Relaxed structures: HfN

In HfN, every N atom was replaced by C, P or As. Each began in the structure of HfN, and the atoms and the lattice relaxed within its symmetry.

HfP (Fm-3m), relaxed in PBE (VASP):
{"group": "Fm-3m", "cell": {"a": 5.233}, "sites": [["Hf", "4b", 0, 0, 0.5], ["P", "4a", 0, 0, 0]]}

HfP (Fm-3m), relaxed in PBEsol (GPAW):
{"group": "Fm-3m", "cell": {"a": 5.192}, "sites": [["Hf", "4b", 0, 0, 0.5], ["P", "4a", 0, 0, 0]]}

HfAs (Fm-3m), unstable to distortion according to a learned potential, relaxed in PBE (VASP):
{"group": "Fm-3m", "cell": {"a": 5.419}, "sites": [["As", "4a", 0, 0, 0], ["Hf", "4b", 0, 0, 0.5]]}

HfAs (Fm-3m), unstable to distortion according to a learned potential, relaxed in PBEsol (GPAW):
{"group": "Fm-3m", "cell": {"a": 5.365}, "sites": [["As", "4a", 0, 0, 0], ["Hf", "4b", 0, 0, 0.5]]}

HfAs (Fm-3m), unstable to distortion according to a learned potential, relaxed in r2SCAN (VASP):
{"group": "Fm-3m", "cell": {"a": 5.392}, "sites": [["As", "4a", 0, 0, 0], ["Hf", "4b", 0, 0, 0.5]]}

HfC (Fm-3m), held on the lattice of HfN, relaxed in PBE (VASP):
{"group": "Fm-3m", "cell": {"a": 4.534}, "sites": [["C", "4a", 0, 0, 0], ["Hf", "4b", 0, 0, 0.5]]}

HfC (Fm-3m), held on the lattice of HfN, relaxed in PBEsol (GPAW):
{"group": "Fm-3m", "cell": {"a": 4.507}, "sites": [["C", "4a", 0, 0, 0], ["Hf", "4b", 0, 0, 0.5]]}
